Relaxed structures: TeOSe

One point defect at a time was put into TeOSe: O vacancy; Te vacancy. The perfect cell has 24 atoms. Its lattice was held, and the atoms relaxed.

TeOSe (P21/m), relaxed in r2SCAN+D3(BJ):
{"group": "P2_1/m", "cell": {"a": 4.284, "b": 3.701, "c": 7.876, "beta": 96.41}, "sites": [["O", "2e", 0.2163, 0.75, 0.5004], ["Se", "2e", 0.2773, 0.25, 0.8498], ["Te", "2e", 0.0613, 0.25, 0.3232]]}

TeOSe (P21/m), relaxed in rVV10:
{"group": "P2_1/m", "cell": {"a": 4.255, "b": 3.809, "c": 7.913, "beta": 97.25}, "sites": [["O", "2e", 0.225, 0.75, 0.5025], ["Se", "2e", 0.286, 0.25, 0.8571], ["Te", "2e", 0.0646, 0.25, 0.3216]]}

TeOSe (P21/m), relaxed in r2SCAN+D3(BJ)-ATM:
{"group": "P2_1/m", "cell": {"a": 4.304, "b": 3.701, "c": 7.94, "beta": 96.63}, "sites": [["O", "2e", 0.2157, 0.75, 0.5007], ["Se", "2e", 0.2765, 0.25, 0.8482], ["Te", "2e", 0.0599, 0.25, 0.3245]]}

A neutral O vacancy in TeOSe (P21/m), 24-atom cell, relaxed in r2SCAN+D3(BJ):
23
Lattice="-3.0278 0 -7.9799 8.5586 0 0.4081 4.2793 -7.4012 0.204" pbc="T T T"
Se -0.18 -2.747 -6.661
Se 4.087 -6.512 -6.443
Se 4.087 -2.74 -6.443
Se 8.378 -6.504 -6.253
Te 1.028 -4.626 -5.401
Te 1.175 -0.913 -5.191
Te 5.182 -4.626 -5.055
Te 5.454 -0.937 -4.987
O -0.294 -0.906 -3.92
O 1.573 -2.695 -3.847
O 3.985 -0.945 -3.716
O 5.94 -6.661 -3.604
O 5.94 -2.59 -3.604
O 8.302 -4.626 -3.537
O 10.132 -6.557 -3.439
Te 4.498 -6.546 -2.335
Te 4.498 -2.706 -2.335
Te 8.705 -6.443 -2.152
Te 8.705 -2.808 -2.152
Se 5.741 -4.626 -0.988
Se 1.301 -0.958 -1.031
Se 5.58 -0.893 -0.827
Se 9.958 -4.626 -0.744

A neutral O vacancy in TeOSe (P21/m), 24-atom cell, relaxed in rVV10:
23
Lattice="-2.9424 0 -7.9729 8.5035 0 0.337 4.2517 -7.6183 0.1685" pbc="T T T"
Se -0.152 -2.827 -6.735
Se 4.091 -6.689 -6.552
Se 4.091 -2.834 -6.552
Se 8.352 -6.696 -6.398
Te 1.096 -4.761 -5.4
Te 1.201 -0.933 -5.263
Te 5.205 -4.761 -5.074
Te 5.453 -0.971 -5.094
O 1.632 -2.839 -3.871
O -0.278 -0.948 -3.94
O 3.973 -0.956 -3.772
O 5.934 -6.787 -3.65
O 5.934 -2.736 -3.65
O 8.22 -4.761 -3.635
O 10.136 -6.684 -3.534
Te 4.464 -6.745 -2.343
Te 4.464 -2.778 -2.343
Te 8.667 -6.621 -2.223
Te 8.667 -2.902 -2.223
Se 5.712 -4.761 -0.953
Se 1.375 -1.003 -1.011
Se 9.937 -4.761 -0.762
Se 5.627 -0.902 -0.842

A neutral O vacancy in TeOSe (P21/m), 24-atom cell, relaxed in r2SCAN+D3(BJ)-ATM:
23
Lattice="-3.0244 0 -8.0334 8.5987 0 0.3919 4.2993 -7.4016 0.196" pbc="T T T"
Se -0.166 -2.747 -6.698
Se 4.122 -6.515 -6.489
Se 4.122 -2.737 -6.489
Se 8.433 -6.505 -6.307
Te 1.035 -4.626 -5.439
Te 1.188 -0.914 -5.219
Te 5.213 -4.626 -5.105
Te 5.487 -0.936 -5.023
O -0.284 -0.905 -3.952
O 1.588 -2.688 -3.874
O 4.015 -0.946 -3.756
O 5.976 -6.667 -3.641
O 8.357 -4.626 -3.586
O 5.976 -2.585 -3.641
O 10.187 -6.564 -3.482
Te 4.533 -6.544 -2.375
Te 4.533 -2.708 -2.375
Te 8.758 -6.445 -2.198
Te 8.758 -2.807 -2.198
Se 1.299 -0.955 -1.05
Se 5.775 -4.626 -1.024
Se 5.598 -0.896 -0.854
Se 10.008 -4.626 -0.785

A neutral Te vacancy in TeOSe (P21/m), 24-atom cell, relaxed in r2SCAN+D3(BJ):
23
Lattice="-3.0278 0 -7.9799 8.5586 0 0.4081 4.2793 -7.4012 0.204" pbc="T T T"
Se -0.54 -2.403 -6.995
Se 8.019 -6.848 -6.587
Se 4.297 -6.352 -6.573
Se 4.297 -2.9 -6.573
Te 0.942 -1.018 -5.313
Te 5.54 -4.626 -5.23
Te 5.221 -0.832 -5.109
O 0.823 -2.817 -4.289
O -0.3 -0.421 -3.983
O 9.381 -6.435 -3.881
O 3.979 -1.429 -3.779
O 4.466 -4.626 -3.555
O 6.305 -6.8 -3.094
O 6.305 -2.452 -3.094
O 7.633 -4.626 -2.89
Te 4.674 -6.462 -2.2
Te 8.439 -6.275 -2.248
Te 8.439 -2.976 -2.248
Te 4.674 -2.79 -2.2
Se 10.156 -4.626 -1.154
Se 2.041 -1.105 -0.93
Se 6.32 -0.745 -0.726
Se 5.486 -4.626 -0.498

A neutral Te vacancy in TeOSe (P21/m), 24-atom cell, relaxed in rVV10:
23
Lattice="-2.9424 0 -7.9729 8.5035 0 0.337 4.2517 -7.6183 0.1685" pbc="T T T"
Se -0.431 -2.468 -7.039
Se 8.073 -7.055 -6.702
Se 4.271 -6.573 -6.579
Se 4.271 -2.95 -6.579
Te 5.513 -4.761 -5.256
Te 1.086 -1.042 -5.254
Te 5.338 -0.862 -5.085
O 1.179 -2.919 -4.217
O -0.345 -0.699 -3.977
O 9.683 -6.604 -3.88
O 3.907 -1.205 -3.809
O 4.273 -4.761 -3.63
O 6.14 -6.937 -3.266
O 6.14 -2.586 -3.266
O 7.713 -4.761 -3.118
Te 8.491 -6.453 -2.363
Te 8.491 -3.069 -2.363
Te 4.524 -6.613 -2.261
Te 4.524 -2.91 -2.261
Se 10.077 -4.761 -1.02
Se 1.986 -1.113 -1.011
Se 6.238 -0.792 -0.842
Se 5.45 -4.761 -0.547

A neutral Te vacancy in TeOSe (P21/m), 24-atom cell, relaxed in r2SCAN+D3(BJ)-ATM:
23
Lattice="-3.0244 0 -8.0334 8.5987 0 0.3919 4.2993 -7.4016 0.196" pbc="T T T"
Se -0.543 -2.395 -7.046
Se 8.056 -6.857 -6.654
Se 4.337 -6.346 -6.625
Se 4.337 -2.906 -6.625
Te 0.94 -1.021 -5.356
Te 5.576 -4.626 -5.267
Te 5.239 -0.83 -5.16
O 0.799 -2.823 -4.337
O -0.283 -0.409 -4.016
O 9.397 -6.429 -3.945
O 4.016 -1.442 -3.82
O 4.515 -4.626 -3.585
O 6.355 -6.808 -3.115
O 6.355 -2.444 -3.115
O 7.662 -4.626 -2.911
Te 8.484 -6.277 -2.296
Te 8.484 -2.975 -2.296
Te 4.722 -6.467 -2.228
Te 4.722 -2.785 -2.228
Se 10.211 -4.626 -1.217
Se 2.072 -1.101 -0.936
Se 6.371 -0.75 -0.74
Se 5.516 -4.626 -0.524
